Relaxed structures: KRuO3

One point defect at a time was put into KRuO3: K vacancy; Ru vacancy. The perfect cell has 70 atoms. Its lattice was held, and the atoms relaxed.

A neutral K vacancy in KRuO3 (R-3), 70-atom cell, relaxed in r2SCAN (doubtful: the cells may differ in a second way, such as a distortion that only some of them made, so their differences needn't come from the stated change):
{"group": "R3", "cell": {"a": 14.19, "c": 17.259}, "sites": [["K", "3a", 0, 0, 0.1282], ["K", "9b", 0.0384, 0.8057, 0.5329], ["K", "9b", 0.0459, 0.8403, 0.8099], ["K", "9b", 0.1354, 0.4299, 0.1293], ["K", "9b", 0.1519, 0.4361, 0.8667], ["O", "9b", 0.0049, 0.4906, 0.9304], ["O", "9b", 0.0178, 0.3865, 0.4002], ["O", "9b", 0.0214, 0.9018, 0.2623], ["O", "9b", 0.0338, 0.438, 0.2694], ["O", "9b", 0.0446, 0.7015, 0.9345], ["O", "9b", 0.0454, 0.9209, 0.3959], ["O", "9b", 0.0601, 0.1812, 0.0671], ["O", "9b", 0.0732, 0.4913, 0.6119], ["O", "9b", 0.1074, 0.7333, 0.0628], ["O", "9b", 0.119, 0.0256, 0.7294], ["O", "9b", 0.1223, 0.0356, 0.5952], ["O", "9b", 0.1558, 0.7511, 0.729], ["O", "9b", 0.1591, 0.8186, 0.3972], ["O", "9b", 0.1651, 0.1097, 0.9471], ["Ru", "3a", 0, 0, 0.3307], ["Ru", "3a", 0, 0, 0.6609], ["Ru", "9b", 0.0464, 0.8083, 0.0042], ["Ru", "9b", 0.0472, 0.8089, 0.3305], ["Ru", "9b", 0.1417, 0.4297, 0.3312], ["Ru", "9b", 0.143, 0.4296, 0.6685]]}

A neutral K vacancy in KRuO3 (R-3), 70-atom cell, relaxed in PBEsol:
{"group": "R3", "cell": {"a": 14.206, "c": 17.26}, "sites": [["K", "3a", 0, 0, 0.1371], ["K", "9b", 0.0368, 0.8321, 0.8118], ["K", "9b", 0.0485, 0.8064, 0.5278], ["K", "9b", 0.1418, 0.4271, 0.1351], ["K", "9b", 0.1436, 0.4227, 0.8628], ["O", "9b", 0.0132, 0.3662, 0.3932], ["O", "9b", 0.0154, 0.1198, 0.7194], ["O", "9b", 0.0279, 0.4871, 0.9373], ["O", "9b", 0.0312, 0.6916, 0.9402], ["O", "9b", 0.0349, 0.4424, 0.2709], ["O", "9b", 0.0578, 0.1777, 0.0661], ["O", "9b", 0.0647, 0.9303, 0.3927], ["O", "9b", 0.0782, 0.4979, 0.6109], ["O", "9b", 0.1116, 0.7389, 0.0613], ["O", "9b", 0.1222, 0.1038, 0.2729], ["O", "9b", 0.1346, 0.0641, 0.5991], ["O", "9b", 0.1516, 0.7894, 0.39], ["O", "9b", 0.1609, 0.7558, 0.7293], ["O", "9b", 0.1675, 0.1121, 0.947], ["Ru", "3a", 0, 0, 0.3341], ["Ru", "3a", 0, 0, 0.6585], ["Ru", "9b", 0.0464, 0.8083, 0.331], ["Ru", "9b", 0.0465, 0.8098, 0.0049], ["Ru", "9b", 0.1425, 0.4282, 0.6682], ["Ru", "9b", 0.1434, 0.4282, 0.3303]]}

A neutral Ru vacancy in KRuO3 (R-3), 70-atom cell, relaxed in r2SCAN (doubtful: the cells may differ in a second way, such as a distortion that only some of them made, so their differences needn't come from the stated change):
{"group": "R3", "cell": {"a": 14.19, "c": 17.259}, "sites": [["K", "3a", 0, 0, 0.1376], ["K", "3a", 0, 0, 0.8584], ["K", "9b", 0.0461, 0.8117, 0.8], ["K", "9b", 0.0505, 0.8121, 0.5357], ["K", "9b", 0.1426, 0.4338, 0.8601], ["K", "9b", 0.1548, 0.4437, 0.132], ["O", "9b", 0.0193, 0.3359, 0.7266], ["O", "9b", 0.0302, 0.489, 0.9463], ["O", "9b", 0.0321, 0.9108, 0.4029], ["O", "9b", 0.036, 0.692, 0.9359], ["O", "9b", 0.0433, 0.4385, 0.2722], ["O", "9b", 0.0634, 0.1676, 0.0537], ["O", "9b", 0.0794, 0.4982, 0.5987], ["O", "9b", 0.1032, 0.741, 0.0607], ["O", "9b", 0.1108, 0.109, 0.2691], ["O", "9b", 0.1473, 0.8019, 0.4016], ["O", "9b", 0.1485, 0.0612, 0.6025], ["O", "9b", 0.1518, 0.0135, 0.7535], ["O", "9b", 0.1707, 0.7641, 0.7209], ["O", "9b", 0.1818, 0.1185, 0.931], ["Ru", "3a", 0, 0, 0.336], ["Ru", "9b", 0.0356, 0.8077, 0.9966], ["Ru", "9b", 0.0412, 0.806, 0.335], ["Ru", "9b", 0.1297, 0.4267, 0.6612], ["Ru", "9b", 0.151, 0.4322, 0.3379]]}

A neutral Ru vacancy in KRuO3 (R-3), 70-atom cell, relaxed in PBEsol:
{"group": "R3", "cell": {"a": 14.206, "c": 17.26}, "sites": [["K", "3a", 0, 0, 0.1398], ["K", "3a", 0, 0, 0.8521], ["K", "9b", 0.0406, 0.8015, 0.8033], ["K", "9b", 0.0521, 0.8262, 0.5377], ["K", "9b", 0.1377, 0.4238, 0.8584], ["K", "9b", 0.1543, 0.4311, 0.1317], ["O", "9b", 0.0018, 0.1495, 0.7488], ["O", "9b", 0.0171, 0.339, 0.722], ["O", "9b", 0.024, 0.6814, 0.939], ["O", "9b", 0.033, 0.4345, 0.2707], ["O", "9b", 0.0351, 0.4869, 0.944], ["O", "9b", 0.0571, 0.9256, 0.3982], ["O", "9b", 0.0655, 0.1689, 0.0555], ["O", "9b", 0.0773, 0.5067, 0.6024], ["O", "9b", 0.0997, 0.735, 0.0611], ["O", "9b", 0.1242, 0.1009, 0.2765], ["O", "9b", 0.1522, 0.7977, 0.3964], ["O", "9b", 0.1529, 0.0538, 0.5995], ["O", "9b", 0.1719, 0.7645, 0.7232], ["O", "9b", 0.1756, 0.1125, 0.9363], ["Ru", "3a", 0, 0, 0.3363], ["Ru", "9b", 0.0341, 0.8005, 0.9987], ["Ru", "9b", 0.0477, 0.8105, 0.3338], ["Ru", "9b", 0.1354, 0.4359, 0.6616], ["Ru", "9b", 0.1406, 0.4285, 0.3368]]}
